Computed properties of Co3Rh5 (P4/mmm)

Co3Rh5 was built from Co3Pd5 (P4/mmm) by replacing Pd by Rh.

How was it computed?
PBEsol: plane-wave DFT (VASP), gave the structure
HSE06: hybrid DFT (our DFT code), at the PBEsol geometry
MACE-MPA-0: machine-learned potential, relaxed for itself
r2SCAN: meta-GGA DFT (our DFT code), relaxed for itself

Computing times, on virtual CPUs of a shared AMD EPYC server
Method | k-points | One run
PBEsol (VASP) | 14×14×3 | not given
r2SCAN (our DFT code) | 14×14×3 | 67 s on 1 CPU
TASK (VASP) | 14×14×3 | not given
HSE06 (our DFT code) | 11×11×3 | 47 s on 12 CPUs
MACE-MPA-0 | n/a | under 1 s on 1 CPU
PBEsol+DMFT (w2dynamics) | 14×14×2 | not given
One run is the wall time to compute the 8-atom cell from scratch, at fixed geometry with those k-points, plus any analysis of its bands, orbitals and charges, which differs between methods. DMFT's k-points and times are for primitive cells, which can have fewer atoms, and one run covers its bands and all the iterations of its loop.

HSE06 tends to make a metal's bands too wide and its moments too large, so a GGA is often nearer to measurement. The density of states is a broadened average over interpolated bands, and can be 20% or more from the value at the Fermi level itself. The spins were started parallel, and another order may lie lower.

What does the calculation predict?
Property | Method and value
Formation energy (eV/atom) | PBEsol gives 0.067, MACE-MPA-0 gives 0.058
Spin moment per atom (μB) | PBEsol gives 0.65, HSE06 gives 1.50, r2SCAN gives 1.35
Volume per atom (Å³) | PBEsol gives 12.40, MACE-MPA-0 gives 13.22
Bulk modulus (GPa) | MACE-MPA-0 gives 234
Density of states at E_F (states/eV per atom) | PBEsol gives 1.54, HSE06 gives 0.53, r2SCAN gives 1.06

It has no band gap in PBEsol, and the states at the Fermi level are mainly Rh d and Co d. It has none in HSE06 either. Dynamical mean-field theory (PBEsol+DMFT in w2dynamics; U = 7.3 eV and J = 0.88 eV on Co d; U = 4.5 eV and J = 0.67 eV on Rh d) describes the paramagnet at 600 K. Such results depend on U and J. The paramagnet is a Fermi liquid. It has a mass enhancement of 1.8 and unscreened d moments of up to 0.8 μB.

What is known of its stability?
At 0 K, r2SCAN finds no imaginary vibration at the zone centre. In PBEsol it is unstable against its elements.

Where are the atoms?
The crystal is tetragonal (P4/mmm). Its primitive cell in POSCAR format:
Co3Rh5
1.0
-2.6301 0 0
0 -2.6301 0
0 0 14.3408
Co Rh
3 5
Direct
0 0 0
0.5 0.5 0.3773
0.5 0.5 0.6227
0 0 0.5
0 0 0.2563
0 0 0.7437
0.5 0.5 0.1216
0.5 0.5 0.8784